Relaxed structures: Sn2TiO4

In Sn2TiO4, one Sn atom in 8 was replaced by Li, Au or Tl. All runs used one cell of 28 atoms, in which the atoms and the lattice relaxed.

Sn2TiO4 (P42/mbc), relaxed in r2SCAN+rVV10:
{"group": "P4_2/mbc", "cell": {"a": 8.484, "c": 5.898}, "sites": [["O", "8g", 0.1639, 0.3361, 0.25], ["O", "8h", 0.0978, 0.6205, 0], ["Sn", "8h", 0.147, 0.1617, 0], ["Ti", "4d", 0, 0.5, 0.25]]}

Li substituting for Sn in Sn2TiO4 (P42/mbc), 1 in 8, relaxed in r2SCAN:
28
Lattice="0 0 5.9512 7.9613 -0.051 0 -0.0468 8.7858 0" pbc="T T T"
O 3.157 0.912 0
Li 1.526 1.904 0
Sn 4.967 2.797 0
O 6.996 3.401 0
O 0.838 5.339 0
Sn 2.914 5.882 0
Sn 6.886 7.258 0
O 4.769 7.72 0
O 5.321 1.382 1.491
O 1.238 2.94 1.523
Ti -0.011 4.318 1.484
O 6.611 5.824 1.491
O 2.575 7.298 1.494
Ti 3.895 8.756 1.478
O 2.95 0.79 2.976
Sn 6.796 1.355 2.976
Sn 2.693 2.956 2.976
O 6.866 3.524 2.976
O 0.974 5.213 2.976
Sn 5.174 5.781 2.976
Sn 1.099 7.34 2.976
O 4.935 7.915 2.976
O 1.238 2.94 4.428
O 5.321 1.382 4.46
Ti -0.011 4.318 4.467
O 6.611 5.824 4.46
O 2.575 7.298 4.457
Ti 3.895 8.756 4.474

Li substituting for Sn in Sn2TiO4 (P42/mbc), 1 in 8, relaxed in PBEsol:
28
Lattice="0 0 5.9446 7.8356 -0.0494 0 -0.0444 8.7651 0" pbc="T T T"
O 3.101 0.917 0
Li 1.443 1.84 0
Sn 4.809 2.788 0
O 6.817 3.462 0
O 0.884 5.279 0
Sn 2.948 5.864 0
Sn 6.835 7.304 0
O 4.716 7.7 0
O 5.236 1.397 1.489
O 1.138 2.857 1.526
Ti -0.021 4.313 1.478
O 6.577 5.871 1.504
O 2.554 7.261 1.492
Ti 3.838 8.739 1.486
O 2.874 0.759 2.972
Sn 6.735 1.388 2.972
Sn 2.613 2.945 2.972
O 6.698 3.575 2.972
O 1.024 5.139 2.972
Sn 5.105 5.779 2.972
Sn 1.053 7.288 2.972
O 4.895 7.931 2.972
O 1.138 2.857 4.418
O 6.577 5.871 4.44
O 5.236 1.397 4.456
Ti -0.021 4.313 4.467
O 2.554 7.261 4.453
Ti 3.838 8.739 4.459

Li substituting for Sn in Sn2TiO4 (P42/mbc), 1 in 8, relaxed in r2SCAN+rVV10:
28
Lattice="0 0 5.9328 7.8256 -0.0508 0 -0.0459 8.7715 0" pbc="T T T"
O 3.077 0.906 0
Li 1.423 1.845 0
Sn 4.826 2.794 0
O 6.834 3.423 0
O 0.866 5.309 0
Sn 2.923 5.866 0
Sn 6.819 7.287 0
O 4.712 7.714 0
O 5.228 1.398 1.484
O 1.192 2.9 1.519
Ti -0.013 4.315 1.479
O 6.528 5.851 1.488
O 2.541 7.264 1.488
Ti 3.826 8.743 1.476
O 2.87 0.774 2.966
Sn 6.711 1.372 2.966
Sn 2.651 2.942 2.966
O 6.708 3.549 2.966
O 1.001 5.175 2.966
Sn 5.083 5.784 2.966
Sn 1.054 7.311 2.966
O 4.881 7.921 2.966
O 5.228 1.398 4.449
O 1.192 2.9 4.414
O 6.528 5.851 4.445
O 2.541 7.264 4.444
Ti -0.013 4.315 4.454
Ti 3.826 8.743 4.456

Au substituting for Sn in Sn2TiO4 (P42/mbc), 1 in 8, relaxed in r2SCAN:
28
Lattice="0.0018 -0.0242 5.9477 8.7056 -0.0785 0.0029 -0.0863 8.1124 -0.0329" pbc="T T T"
O 3.623 0.884 0.025
Sn 5.616 2.868 0.017
Sn 7.369 6.802 0
Au 0.217 0.708 0.752
Ti 4.403 -0.017 1.449
O 1.142 2.529 1.446
O 7.253 5.411 1.45
O 5.732 1.456 1.528
Ti -0.026 4.016 1.478
O 3.019 6.614 1.47
Sn 2.715 2.808 2.826
O 1 4.871 2.848
Sn 1.51 6.982 2.922
O 5.418 7.346 2.948
O 3.339 0.715 2.976
Sn 7.172 1.105 3.013
O 7.609 3.235 2.954
Sn 5.865 5.235 3.014
O 1.313 2.694 4.347
Ti 0.064 3.95 4.444
O 7.409 5.567 4.373
O 2.993 6.607 4.429
Ti 4.345 0.001 4.501
O 5.696 1.455 4.453
O 7.695 3.107 5.864
O 0.867 5.017 5.924
Sn 2.962 5.172 5.922
O 5.318 7.11 5.912

Au substituting for Sn in Sn2TiO4 (P42/mbc), 1 in 8, relaxed in PBEsol:
28
Lattice="-0.0021 -0.0077 5.9434 8.6904 -0.0529 -0.0029 -0.0633 8.0049 -0.0108" pbc="T T T"
O 3.608 0.903 0.022
Sn 5.633 2.895 0.007
O 0.831 5.02 0.004
Sn 2.941 5.098 -0.007
Sn 7.379 6.718 0.026
Au 0.222 0.662 0.873
Ti 4.402 0.002 1.433
O 7.161 5.274 1.425
O 5.719 1.472 1.525
O 1.148 2.479 1.452
Ti 8.654 3.902 1.491
O 3.058 6.525 1.49
Sn 2.76 2.837 2.776
O 0.994 4.837 2.817
Sn 1.531 6.941 2.905
O 3.324 0.735 2.959
Sn 7.143 1.071 3.031
O 7.62 3.206 2.984
O 5.435 7.271 2.965
Sn 5.842 5.153 3.066
O 5.654 1.482 4.438
O 1.436 2.763 4.373
O 7.445 5.544 4.352
O 2.993 6.534 4.436
Ti 4.317 0.035 4.501
Ti 0.09 3.919 4.455
O 7.725 3.053 5.837
O 5.314 7.041 5.912

Au substituting for Sn in Sn2TiO4 (P42/mbc), 1 in 8, relaxed in r2SCAN+rVV10:
28
Lattice="0.004 -0.0172 5.925 8.6585 -0.0569 0.0062 -0.0665 8.0222 -0.0237" pbc="T T T"
O 3.586 0.908 0.033
Sn 5.591 2.872 0.023
Sn 2.95 5.124 -0.012
Sn 7.355 6.751 0
Au 0.254 0.7 0.729
Ti 4.375 -0.002 1.449
O 1.176 2.508 1.439
O 5.71 1.457 1.527
Ti -0.018 3.971 1.473
O 7.211 5.365 1.451
O 3.017 6.539 1.482
Sn 2.734 2.819 2.82
O 1.01 4.828 2.843
Sn 1.504 6.937 2.922
O 3.307 0.73 2.964
Sn 7.149 1.077 3.016
O 7.579 3.208 2.952
Sn 5.828 5.166 3.014
O 5.405 7.272 2.952
O 1.344 2.665 4.344
O 5.656 1.472 4.434
Ti 0.077 3.907 4.426
O 7.378 5.52 4.356
O 2.985 6.54 4.424
Ti 4.312 0.025 4.494
O 7.672 3.073 5.849
O 0.861 4.992 5.905
O 5.303 7.044 5.896

Tl substituting for Sn in Sn2TiO4 (P42/mbc), 1 in 8, relaxed in r2SCAN:
28
Lattice="0 0 5.945 8.9983 -0.077 0 -0.079 7.9575 0" pbc="T T T"
Tl 1.196 0.833 0
O 3.81 0.961 0
Sn 5.926 2.768 0
O 8.085 2.936 0
O 0.806 5.011 0
Sn 2.973 5.1 0
Sn 7.42 6.696 0
O 5.292 6.862 0
Ti 4.52 -0.018 1.463
O 5.989 1.3 1.493
O 1.349 2.683 1.54
Ti -0.001 3.952 1.478
O 7.492 5.297 1.492
O 3.003 6.577 1.488
O 3.528 0.821 2.973
Sn 7.424 0.986 2.973
Sn 2.836 2.905 2.973
O 7.935 3.094 2.973
O 0.927 4.897 2.973
Sn 6.064 4.994 2.973
Sn 1.562 6.924 2.973
O 5.464 7.077 2.973
O 1.349 2.683 4.405
Ti 4.52 -0.018 4.482
O 5.989 1.3 4.452
Ti -0.001 3.952 4.467
O 7.492 5.297 4.453
O 3.003 6.577 4.457

Tl substituting for Sn in Sn2TiO4 (P42/mbc), 1 in 8, relaxed in PBEsol:
28
Lattice="0 0 5.9309 9.0116 -0.0651 0 -0.0699 7.8044 0" pbc="T T T"
Tl 1.225 0.787 0
O 3.815 0.981 0
Sn 5.951 2.771 0
O 8.111 2.864 0
O 0.798 4.94 0
Sn 2.968 4.952 0
Sn 7.429 6.625 0
O 5.29 6.717 0
Ti 4.521 -0.01 1.455
O 5.992 1.292 1.486
O 1.362 2.62 1.522
Ti -0.002 3.879 1.473
O 7.514 5.207 1.485
O 3.026 6.437 1.485
O 3.527 0.818 2.965
Sn 7.425 0.916 2.965
Sn 2.837 2.906 2.965
O 7.953 3.032 2.965
O 0.934 4.809 2.965
Sn 6.082 4.856 2.965
Sn 1.583 6.842 2.965
O 5.486 6.946 2.965
O 5.992 1.292 4.445
O 1.362 2.62 4.409
O 7.514 5.207 4.446
O 3.026 6.437 4.446
Ti 4.521 -0.01 4.476
Ti -0.002 3.879 4.458

Tl substituting for Sn in Sn2TiO4 (P42/mbc), 1 in 8, relaxed in r2SCAN+rVV10:
28
Lattice="0 0 5.9201 9.0209 -0.0616 0 -0.067 7.7915 0" pbc="T T T"
Tl 1.22 0.772 0
O 3.813 0.979 0
Sn 5.959 2.77 0
O 8.114 2.861 0
O 0.813 4.929 0
Sn 2.977 4.946 0
Sn 7.443 6.615 0
O 5.31 6.712 0
Ti 4.527 -0.009 1.453
O 5.996 1.303 1.488
O 1.363 2.612 1.531
Ti 0.003 3.87 1.47
O 7.523 5.209 1.485
O 3.028 6.423 1.483
O 3.531 0.824 2.96
Sn 7.426 0.928 2.96
Sn 2.841 2.893 2.96
O 7.963 3.023 2.96
O 0.931 4.812 2.96
Sn 6.098 4.855 2.96
Sn 1.591 6.825 2.96
O 5.491 6.929 2.96
O 5.996 1.303 4.432
O 1.363 2.612 4.39
Ti 0.003 3.87 4.45
O 7.523 5.209 4.435
O 3.028 6.423 4.437
Ti 4.527 -0.009 4.467
